Relaxed structures: Sc2TiCu

A uniaxial stress strained Sc2TiCu along [001]. Positive strain is tensile. Indices refer to the conventional cell of the ordered crystal (P4/mmm). The atoms and the rest of the lattice relaxed, so that the only stress is the imposed one.

Sc2TiCu (P4/mmm), unstable to distortion according to a learned potential, relaxed in r2SCAN (VASP):
{"group": "P4/mmm", "cell": {"a": 3.112, "c": 7.806}, "sites": [["Cu", "1d", 0.5, 0.5, 0.5], ["Sc", "2g", 0, 0, 0.2748], ["Ti", "1c", 0.5, 0.5, 0]]}

Sc2TiCu (P4/mmm), unstable to distortion according to a learned potential, relaxed in PBEsol (VASP):
{"group": "P4/mmm", "cell": {"a": 3.079, "c": 7.654}, "sites": [["Cu", "1d", 0.5, 0.5, 0.5], ["Sc", "2g", 0, 0, 0.2718], ["Ti", "1c", 0.5, 0.5, 0]]}

Sc2TiCu (P4/mmm), unstable to distortion according to a learned potential, relaxed in vdW-DF3-opt2 (Quantum ESPRESSO):
{"group": "P4/mmm", "cell": {"a": 3.089, "c": 7.655}, "sites": [["Cu", "1d", 0.5, 0.5, 0.5], ["Sc", "2g", 0, 0, 0.2719], ["Ti", "1c", 0.5, 0.5, 0]]}

Sc2TiCu (P4/mmm), -0.5% uniaxial strain along [001], relaxed in r2SCAN (VASP):
{"group": "P4/mmm", "cell": {"a": 3.118, "c": 7.765}, "sites": [["Cu", "1d", 0.5, 0.5, 0.5], ["Sc", "2g", 0, 0, 0.2746], ["Ti", "1c", 0.5, 0.5, 0]]}

Sc2TiCu (P4/mmm), -0.5% uniaxial strain along [001], relaxed in PBEsol (VASP):
{"group": "P4/mmm", "cell": {"a": 3.085, "c": 7.616}, "sites": [["Cu", "1d", 0.5, 0.5, 0.5], ["Sc", "2g", 0, 0, 0.2717], ["Ti", "1c", 0.5, 0.5, 0]]}

Sc2TiCu (P4/mmm), -0.5% uniaxial strain along [001], relaxed in vdW-DF3-opt2 (Quantum ESPRESSO):
{"group": "P4/mmm", "cell": {"a": 3.095, "c": 7.618}, "sites": [["Cu", "1d", 0.5, 0.5, 0.5], ["Sc", "2g", 0, 0, 0.2718], ["Ti", "1c", 0.5, 0.5, 0]]}

Sc2TiCu (P4/mmm), -1% uniaxial strain along [001], relaxed in r2SCAN (VASP):
{"group": "P4/mmm", "cell": {"a": 3.124, "c": 7.726}, "sites": [["Cu", "1d", 0.5, 0.5, 0.5], ["Sc", "2g", 0, 0, 0.2745], ["Ti", "1c", 0.5, 0.5, 0]]}

Sc2TiCu (P4/mmm), -1% uniaxial strain along [001], relaxed in PBEsol (VASP):
{"group": "P4/mmm", "cell": {"a": 3.091, "c": 7.577}, "sites": [["Cu", "1d", 0.5, 0.5, 0.5], ["Sc", "2g", 0, 0, 0.2717], ["Ti", "1c", 0.5, 0.5, 0]]}

Sc2TiCu (P4/mmm), -1% uniaxial strain along [001], relaxed in vdW-DF3-opt2 (Quantum ESPRESSO):
{"group": "P4/mmm", "cell": {"a": 3.101, "c": 7.58}, "sites": [["Cu", "1d", 0.5, 0.5, 0.5], ["Sc", "2g", 0, 0, 0.2717], ["Ti", "1c", 0.5, 0.5, 0]]}

Sc2TiCu (P4/mmm), -1.5% uniaxial strain along [001], relaxed in r2SCAN (VASP):
{"group": "P4/mmm", "cell": {"a": 3.13, "c": 7.687}, "sites": [["Cu", "1d", 0.5, 0.5, 0.5], ["Sc", "2g", 0, 0, 0.2744], ["Ti", "1c", 0.5, 0.5, 0]]}

Sc2TiCu (P4/mmm), -1.5% uniaxial strain along [001], relaxed in PBEsol (VASP):
{"group": "P4/mmm", "cell": {"a": 3.097, "c": 7.539}, "sites": [["Cu", "1d", 0.5, 0.5, 0.5], ["Sc", "2g", 0, 0, 0.2716], ["Ti", "1c", 0.5, 0.5, 0]]}

Sc2TiCu (P4/mmm), -1.5% uniaxial strain along [001], relaxed in vdW-DF3-opt2 (Quantum ESPRESSO):
{"group": "P4/mmm", "cell": {"a": 3.107, "c": 7.542}, "sites": [["Cu", "1d", 0.5, 0.5, 0.5], ["Sc", "2g", 0, 0, 0.2717], ["Ti", "1c", 0.5, 0.5, 0]]}

Sc2TiCu (P4/mmm), -1.5% uniaxial strain along [001], other dimensions held, relaxed in r2SCAN (VASP):
{"group": "P4/mmm", "cell": {"a": 3.113, "c": 7.687}, "sites": [["Cu", "1d", 0.5, 0.5, 0.5], ["Sc", "2g", 0, 0, 0.2742], ["Ti", "1c", 0.5, 0.5, 0]]}

Sc2TiCu (P4/mmm), -1.5% uniaxial strain along [001], other dimensions held, relaxed in PBEsol (VASP):
{"group": "P4/mmm", "cell": {"a": 3.079, "c": 7.539}, "sites": [["Cu", "1d", 0.5, 0.5, 0.5], ["Sc", "2g", 0, 0, 0.2715], ["Ti", "1c", 0.5, 0.5, 0]]}

Sc2TiCu (P4/mmm), -1.5% uniaxial strain along [001], other dimensions held, relaxed in vdW-DF3-opt2 (Quantum ESPRESSO):
{"group": "P4/mmm", "cell": {"a": 3.089, "c": 7.542}, "sites": [["Cu", "1d", 0.5, 0.5, 0.5], ["Sc", "2g", 0, 0, 0.2715], ["Ti", "1c", 0.5, 0.5, 0]]}
